Relaxed structures: NiZn5O6

Biaxial strain was applied to NiZn5O6 in the (0001) plane. Positive strain is tensile. The atoms and the rest of the lattice relaxed, so that the only stress is the imposed one.

NiZn5O6 (P3m1), spin-polarized, relaxed in PBEsol (VASP):
{"group": "P3m1", "cell": {"a": 3.226, "c": 15.6}, "sites": [["Ni", "1a", 0, 0, 0.4989], ["O", "1a", 0, 0, 0.2954], ["O", "1a", 0, 0, 0.6238], ["O", "1a", 0, 0, 0.9593], ["O", "1c", "2/3", "1/3", 0.1274], ["O", "1c", "2/3", "1/3", 0.4639], ["O", "1c", "2/3", "1/3", 0.7911], ["Zn", "1a", 0, 0, 0.168], ["Zn", "1a", 0, 0, 0.8323], ["Zn", "1c", "2/3", "1/3", 0.0002], ["Zn", "1c", "2/3", "1/3", 0.3362], ["Zn", "1c", "2/3", "1/3", 0.6641]]}

NiZn5O6 (P3m1), -2% biaxial strain in the (0001) plane, spin-polarized, relaxed in PBEsol (VASP):
{"group": "P3m1", "cell": {"a": 3.161, "c": 15.96}, "sites": [["Ni", "1a", 0, 0, 0.5015], ["O", "1a", 0, 0, 0.2927], ["O", "1a", 0, 0, 0.6233], ["O", "1a", 0, 0, 0.9577], ["O", "1c", "2/3", "1/3", 0.1252], ["O", "1c", "2/3", "1/3", 0.4604], ["O", "1c", "2/3", "1/3", 0.7902], ["Zn", "1a", 0, 0, 0.1693], ["Zn", "1a", 0, 0, 0.8346], ["Zn", "1c", "2/3", "1/3", 0.0019], ["Zn", "1c", "2/3", "1/3", 0.3369], ["Zn", "1c", "2/3", "1/3", 0.667]]}

NiZn5O6 (P3m1), -1% biaxial strain in the (0001) plane, spin-polarized, relaxed in PBEsol (VASP):
{"group": "P3m1", "cell": {"a": 3.193, "c": 15.785}, "sites": [["Ni", "1a", 0, 0, 0.5002], ["O", "1a", 0, 0, 0.2939], ["O", "1a", 0, 0, 0.6237], ["O", "1a", 0, 0, 0.9585], ["O", "1c", "2/3", "1/3", 0.1263], ["O", "1c", "2/3", "1/3", 0.462], ["O", "1c", "2/3", "1/3", 0.7907], ["Zn", "1a", 0, 0, 0.1686], ["Zn", "1a", 0, 0, 0.8334], ["Zn", "1c", "2/3", "1/3", 0.0011], ["Zn", "1c", "2/3", "1/3", 0.3365], ["Zn", "1c", "2/3", "1/3", 0.6656]]}

NiZn5O6 (P3m1), +1% biaxial strain in the (0001) plane, spin-polarized, relaxed in PBEsol (VASP):
{"group": "P3m1", "cell": {"a": 3.258, "c": 15.407}, "sites": [["Ni", "1a", 0, 0, 0.4976], ["O", "1a", 0, 0, 0.297], ["O", "1a", 0, 0, 0.6238], ["O", "1a", 0, 0, 0.9602], ["O", "1c", "2/3", "1/3", 0.1287], ["O", "1c", "2/3", "1/3", 0.4657], ["O", "1c", "2/3", "1/3", 0.7915], ["Zn", "1a", 0, 0, 0.1674], ["Zn", "1a", 0, 0, 0.8311], ["Zn", "1c", "2/3", "1/3", 0.3359], ["Zn", "1c", "2/3", "1/3", 0.6624], ["Zn", "1c", "2/3", "1/3", 0.9993]]}

NiZn5O6 (P3m1), +2% biaxial strain in the (0001) plane, spin-polarized, relaxed in PBEsol (VASP):
{"group": "P3m1", "cell": {"a": 3.29, "c": 15.221}, "sites": [["Ni", "1a", 0, 0, 0.4965], ["O", "1a", 0, 0, 0.2984], ["O", "1a", 0, 0, 0.6243], ["O", "1a", 0, 0, 0.9611], ["O", "1c", "2/3", "1/3", 0.1299], ["O", "1c", "2/3", "1/3", 0.467], ["O", "1c", "2/3", "1/3", 0.7921], ["Zn", "1a", 0, 0, 0.1666], ["Zn", "1a", 0, 0, 0.8299], ["Zn", "1c", "2/3", "1/3", 0.3352], ["Zn", "1c", "2/3", "1/3", 0.6611], ["Zn", "1c", "2/3", "1/3", 0.9984]]}

NiZn5O6 (P3m1), +2% biaxial strain in the (0001) plane, other dimensions held, spin-polarized, relaxed in PBEsol (VASP):
{"group": "P3m1", "cell": {"a": 3.29, "c": 15.6}, "sites": [["Ni", "1a", 0, 0, 0.498], ["O", "1a", 0, 0, 0.297], ["O", "1a", 0, 0, 0.6236], ["O", "1a", 0, 0, 0.96], ["O", "1c", "2/3", "1/3", 0.1285], ["O", "1c", "2/3", "1/3", 0.4655], ["O", "1c", "2/3", "1/3", 0.7913], ["Zn", "1a", 0, 0, 0.1675], ["Zn", "1a", 0, 0, 0.8313], ["Zn", "1c", "2/3", "1/3", 0.3359], ["Zn", "1c", "2/3", "1/3", 0.6626], ["Zn", "1c", "2/3", "1/3", 0.9995]]}
